Th2SiGeTe2 (P4/nmm)

This crystal was modelled from ThSiTe (I4/mmm) by making a 2 + 2 superlattice of Si and Ge (001) planes (on the ordered crystal's own axes).

Method
Our DFT code relaxed the cell in r2SCAN, with our DFT code's soft PAW datasets, plane waves to 500 eV, Gaussian smearing of 0.1 eV. A copy was also relaxed with PBEsol (our DFT code) and the machine-learned potential SevenNet-0.

Computing times, on virtual CPUs of a shared Intel Xeon (Granite Rapids) server
Method | k-points | One run
r2SCAN (our DFT code) | 7×7×1 | 3.5 min on 2 CPUs
r2SCAN (VASP) | 7×7×1 | not given
PBEsol (our DFT code) | 7×7×1 | 3.9 min on 1 CPU
SCAN (VASP) | 7×7×1 | not given
SevenNet-0 | n/a | under 1 s on 1 CPU
One run is the wall time to compute the 24-atom cell from scratch, at fixed geometry with those k-points, plus any analysis of its bands, orbitals and charges, which differs between methods.

The density of states is a broadened average over interpolated bands, and can be 20% or more from the value at the Fermi level itself. A review of the runs doubts the density of states from r2SCAN (our DFT code) and PBEsol (our DFT code), as the k-mesh, or the interpolation on it, may be too coarse.

Structure
The crystal is tetragonal (P4/nmm). Its primitive cell in POSCAR format:
Th2SiGeTe2
1.0
0 -4.2033 0
-4.2033 0 0
0 0 -36.9471
Ge Si Te Th
4 4 8 8
Direct
0.5 0 0.0004
0 0.5 0.7496
0 0.5 0.0004
0.5 0 0.7496
0.5 0 0.4996
0 0.5 0.2504
0 0.5 0.4996
0.5 0 0.2504
0 0 0.8443
0 0 0.3441
0.5 0.5 0.095
0.5 0.5 0.5934
0.5 0.5 0.9057
0.5 0.5 0.4059
0 0 0.1566
0 0 0.655
0 0 0.9392
0 0 0.4395
0.5 0.5 0.1904
0.5 0.5 0.6882
0.5 0.5 0.8108
0.5 0.5 0.3105
0 0 0.0618
0 0 0.5596

Properties
Property | Method and value
Formation energy (eV/atom) | r2SCAN gives −1.078, PBEsol gives −0.974, SevenNet-0 gives −0.972
Volume per atom (Å³) | r2SCAN gives 27.20, PBEsol gives 25.99, SevenNet-0 gives 27.10
Density of states within 0.4 eV of E_F (states/eV per atom) | r2SCAN gives 0.21, PBEsol gives 0.28

It has no band gap in r2SCAN. With 10×10×2 k-points in place of 7×7×1, r2SCAN gives a density of states within 0.4 eV of E_F of 0.23 states/eV per atom.

Stability
At 0 K, PBEsol finds it unstable, with imaginary vibration at the zone centre (down to 179i cm⁻¹).